Relaxed structures: SnPb4Si

Hydrostatic pressure was applied to SnPb4Si. The atoms and the lattice relaxed at each pressure.

SnPb4Si (P3m1), unstable to distortion according to a learned potential, relaxed in PBE (VASP):
{"group": "P3m1", "cell": {"a": 4.722, "c": 23.783}, "sites": [["Pb", "1a", 0, 0, 0.3418], ["Pb", "1a", 0, 0, 0.4689], ["Pb", "1a", 0, 0, 0.939], ["Pb", "1b", "1/3", "2/3", 0.5216], ["Pb", "1b", "1/3", "2/3", 0.9922], ["Pb", "1c", "2/3", "1/3", 0.1618], ["Pb", "1c", "2/3", "1/3", 0.2899], ["Pb", "1c", "2/3", "1/3", 0.7918], ["Si", "1a", 0, 0, 0.8253], ["Si", "1b", "1/3", "2/3", 0.6362], ["Sn", "1b", "1/3", "2/3", 0.1161], ["Sn", "1c", "2/3", "1/3", 0.6653]]}

SnPb4Si (P3m1), at 1.5 GPa, relaxed in PBE (VASP):
{"group": "P3m1", "cell": {"a": 4.641, "c": 23.53}, "sites": [["Pb", "1a", 0, 0, 0.3425], ["Pb", "1a", 0, 0, 0.4689], ["Pb", "1a", 0, 0, 0.9384], ["Pb", "1b", "1/3", "2/3", 0.5222], ["Pb", "1b", "1/3", "2/3", 0.9922], ["Pb", "1c", "2/3", "1/3", 0.1622], ["Pb", "1c", "2/3", "1/3", 0.2896], ["Pb", "1c", "2/3", "1/3", 0.7914], ["Si", "1a", 0, 0, 0.8248], ["Si", "1b", "1/3", "2/3", 0.6367], ["Sn", "1b", "1/3", "2/3", 0.1157], ["Sn", "1c", "2/3", "1/3", 0.6655]]}

SnPb4Si (P3m1), at 3 GPa, relaxed in PBE (VASP):
{"group": "P3m1", "cell": {"a": 4.574, "c": 23.336}, "sites": [["Pb", "1a", 0, 0, 0.343], ["Pb", "1a", 0, 0, 0.4688], ["Pb", "1a", 0, 0, 0.9379], ["Pb", "1b", "1/3", "2/3", 0.5227], ["Pb", "1b", "1/3", "2/3", 0.9923], ["Pb", "1c", "2/3", "1/3", 0.1625], ["Pb", "1c", "2/3", "1/3", 0.2892], ["Pb", "1c", "2/3", "1/3", 0.7912], ["Si", "1a", 0, 0, 0.8244], ["Si", "1b", "1/3", "2/3", 0.637], ["Sn", "1b", "1/3", "2/3", 0.1152], ["Sn", "1c", "2/3", "1/3", 0.6657]]}

SnPb4Si (P3m1), at 4.5 GPa, relaxed in PBE (VASP):
{"group": "P3m1", "cell": {"a": 4.517, "c": 23.17}, "sites": [["Pb", "1a", 0, 0, 0.3433], ["Pb", "1a", 0, 0, 0.4687], ["Pb", "1a", 0, 0, 0.9375], ["Pb", "1b", "1/3", "2/3", 0.5231], ["Pb", "1b", "1/3", "2/3", 0.9924], ["Pb", "1c", "2/3", "1/3", 0.1627], ["Pb", "1c", "2/3", "1/3", 0.2889], ["Pb", "1c", "2/3", "1/3", 0.7911], ["Si", "1a", 0, 0, 0.8242], ["Si", "1b", "1/3", "2/3", 0.6372], ["Sn", "1b", "1/3", "2/3", 0.1149], ["Sn", "1c", "2/3", "1/3", 0.6661]]}
